Crystal record: Ir6GaAl5 (Cmmm)

This crystal was modelled from Co6GaAl5 (Cmmm) by replacing Co by Ir.

Our DFT code relaxed the cell in r2SCAN, with our DFT code's soft PAW datasets, plane waves to 500 eV, Gaussian smearing of 0.1 eV. That geometry also served for the hybrid HSE06 (our DFT code). A copy was also relaxed with PBEsol (our DFT code) and the machine-learned potential SevenNet-0.

Computing times, on virtual CPUs of a shared AMD EPYC server
Method | k-points | One run
r2SCAN (our DFT code) | 9×9×6 | 2.6 min on 1 CPU
r2SCAN (VASP) | 9×9×6 | not given
PBEsol (our DFT code) | 9×9×6 | 1.7 min on 1 CPU
r2SCAN+rVV10 (our DFT code) | 9×9×6 | 1.9 min on 8 CPUs
HSE06 (our DFT code) | 9×9×6 | 78 s on 12 CPUs
SevenNet-0 | n/a | under 1 s on 1 CPU
One run is the wall time to compute the 12-atom cell from scratch, at fixed geometry with those k-points, plus any analysis of its bands, orbitals and charges, which differs between methods.

HSE06 tends to make a metal's bands too wide and its moments too large, so a GGA is often nearer to measurement. The density of states is a broadened average over interpolated bands, and can be 20% or more from the value at the Fermi level itself.

data_Ir6GaAl5
_symmetry_space_group_name_H-M 'Cmmm'
_symmetry_Int_Tables_number 65
_cell_length_a 4.241
_cell_length_b 12.728
_cell_length_c 5.991
_cell_angle_alpha 90
_cell_angle_beta 90
_cell_angle_gamma 90
loop_
_atom_site_label
_atom_site_fract_x
_atom_site_fract_y
_atom_site_fract_z
Al1 0 0.5 0.5
Al2 0 0.1675 0
Al3 0 0.1669 0.5
Ir1 0 0 0.251
Ir2 0 0.333 0.2506
Ga1 0 0.5 0

At 0 K, PBEsol finds no imaginary vibration at the zone centre.

Formation energy (eV/atom): r2SCAN gives −0.932, PBEsol gives −0.835, SevenNet-0 gives −0.860
Volume per atom (Å³): r2SCAN gives 13.48, PBEsol gives 13.42, SevenNet-0 gives 13.86
Bulk modulus (GPa): PBEsol gives 247, SevenNet-0 gives 236
Density of states within 0.4 eV of E_F (states/eV per atom): r2SCAN gives 0.33, HSE06 gives 0.21, PBEsol gives 0.37
Shear modulus (GPa): PBEsol gives 101, SevenNet-0 gives 30
Debye temperature from elasticity (K): PBEsol gives 378, SevenNet-0 gives 210
Highest phonon at Γ (cm⁻¹): PBEsol gives 419, SevenNet-0 gives 383

It has no band gap in r2SCAN, and the states at the Fermi level are mainly Ir d. It has none in HSE06 either.